Relaxed structures: MgCdZnO3

The amount of La in MgCdZnO3 was varied, by putting it in place of one Mg atom (site 1 of 2) in cells of 36 and 24 atoms. In each cell the atoms and the lattice relaxed.

MgCdZnO3 (Cm), relaxed in PBEsol (Quantum ESPRESSO):
{"group": "Cm", "cell": {"a": 12.316, "b": 3.347, "c": 7.975, "beta": 105.17}, "sites": [["Cd", "2a", 0.1056, 0, 0.2178], ["Cd", "2a", 0.2755, 0.5, 0.5601], ["Mg", "2a", 0.227, 0.5, 0.9406], ["Mg", "2a", 0.3923, 0, 0.2752], ["O", "2a", 0.0979, 0.5, 0.044], ["O", "2a", 0.14, 0.5, 0.6896], ["O", "2a", 0.2719, 0, 0.3895], ["O", "2a", 0.3212, 0, 0.0149], ["O", "2a", 0.4361, 0.5, 0.7562], ["O", "2a", 0.4772, 0.5, 0.3619], ["Zn", "2a", 0.0499, 0, 0.6188], ["Zn", "2a", 0.445, 0, 0.8919]]}

La substituting for Mg (site 1 of 2) in MgCdZnO3 (Cm), 16.7% La, relaxed in PBEsol (Quantum ESPRESSO):
36
Lattice="-6.1589 -5.1256 -0.0443 6.1589 -5.1256 0.0443 -1.9682 0 7.8068" pbc="T T T"
O 2.321 -5.126 0.174
Mg -2.793 -5.126 0.403
Mg 3.308 -6.847 0.582
Mg 3.308 -3.404 0.582
Zn 0.524 -8.569 0.85
Zn 0.524 -1.683 0.85
Zn 0.425 -5.126 0.999
O -5.793 -5.126 1.85
O 0.323 -6.87 1.895
O 0.323 -3.381 1.895
O -2.305 -8.577 2.431
O -2.229 -5.126 2.359
O -2.305 -1.675 2.431
Zn -1.388 -6.903 2.923
Zn -1.388 -3.348 2.923
Zn 4.832 -5.126 3.025
Cd 1.899 -6.858 3.424
Cd -4.205 -5.126 3.369
Cd 1.899 -3.393 3.424
O -4.608 -6.822 4.668
O 1.641 -5.126 4.735
O -4.608 -3.429 4.668
O -1.143 -7.069 4.917
O -7.163 -5.126 4.928
O -1.143 -3.182 4.917
Mg -0.137 -8.63 5.658
Mg -0.137 -1.621 5.658
La -0.346 -5.126 5.782
Cd -3.052 -6.952 6.11
Cd -3.052 -3.3 6.11
Cd 3.296 -5.126 6.151
O -2.881 -5.126 7.329
O -3.036 -8.585 7.493
O -3.036 -1.666 7.493
O -5.796 -6.839 7.626
O -5.796 -3.413 7.626

La substituting for Mg (site 1 of 2) in MgCdZnO3 (Cm), 25% La, relaxed in PBEsol (Quantum ESPRESSO):
24
Lattice="-6.1412 1.7316 -0.0852 -0.0014 6.9205 -0.0048 1.9134 -3.4553 -7.8412" pbc="T T T"
O -1.805 3.449 -7.767
Mg -0.798 1.694 -7.435
Mg -0.932 -1.686 -7.265
Zn -3.692 0.022 -7.052
Zn -3.722 3.454 -6.916
O -3.87 1.716 -6.016
O -3.84 5.218 -6.04
O -0.298 1.713 -5.53
O -0.324 -1.716 -5.355
Zn 0.565 0.031 -4.894
Zn 0.562 3.432 -4.944
Cd -2.25 1.764 -4.522
Cd -2.315 5.168 -4.429
O -2.621 0.04 -3.208
O -2.682 3.431 -3.187
O -5.368 1.926 -2.986
O -5.353 4.997 -3.024
Mg -4.371 3.461 -2.244
La -4.589 6.919 -2.1
Cd -1.104 0.116 -1.681
Cd -1.129 3.35 -1.731
O -0.833 5.182 -0.506
O -1.06 1.752 -0.283
O -3.807 3.473 -0.226
